W3MoCu2Ru10 (P4/mmm)

W3MoCu2Ru10 was derived from W3MoCu2Al10 (P4/mmm; itself made from W2CuAl5 by substitution) by replacing Al by Ru.

Structure relaxed by PBEsol in the program VASP. Relaxed separately: the machine-learned potential PET-OMat-S.

Computing times, on virtual CPUs of a shared Intel Xeon server
Method | k-points | One run
PBEsol (VASP) | 6×6×4 | not given
r2SCAN (GPAW) | 6×6×4 | 10 min on 8 CPUs
PET-OMat-S | n/a | under 1 s on 1 CPU
One run is the wall time to compute the 16-atom cell from scratch, at fixed geometry with those k-points, plus any analysis of its bands, orbitals and charges, which differs between methods.

The density of states is a broadened average over interpolated bands, and can be 20% or more from the value at the Fermi level itself.

data_W3MoCu2Ru10
_symmetry_space_group_name_H-M 'P4/mmm'
_symmetry_Int_Tables_number 123
_cell_length_a 5.446
_cell_length_b 5.446
_cell_length_c 7.388
_cell_angle_alpha 90
_cell_angle_beta 90
_cell_angle_gamma 90
loop_
_atom_site_label
_atom_site_fract_x
_atom_site_fract_y
_atom_site_fract_z
Ru1 0.2503 0.2503 0.255
Ru2 0 0.5 0
Cu1 0 0 0.5
Cu2 0.5 0.5 0.5
Mo1 0.5 0.5 0
W1 0 0 0
W2 0 0.5 0.5

Formation energy (eV/atom): PBEsol gives 0.091, PET-OMat-S gives 0.098
Volume per atom (Å³): PBEsol gives 13.70, PET-OMat-S gives 14.15
Bulk modulus (GPa): PET-OMat-S gives 271
Density of states within 0.4 eV of E_F (states/eV per atom): PBEsol gives 0.92

It has no band gap in PBEsol, and the states at the Fermi level are mainly Ru d.

At 0 K, PET-OMat-S finds no imaginary vibration in a supercell of 64 atoms. In PBEsol it is unstable against its elements.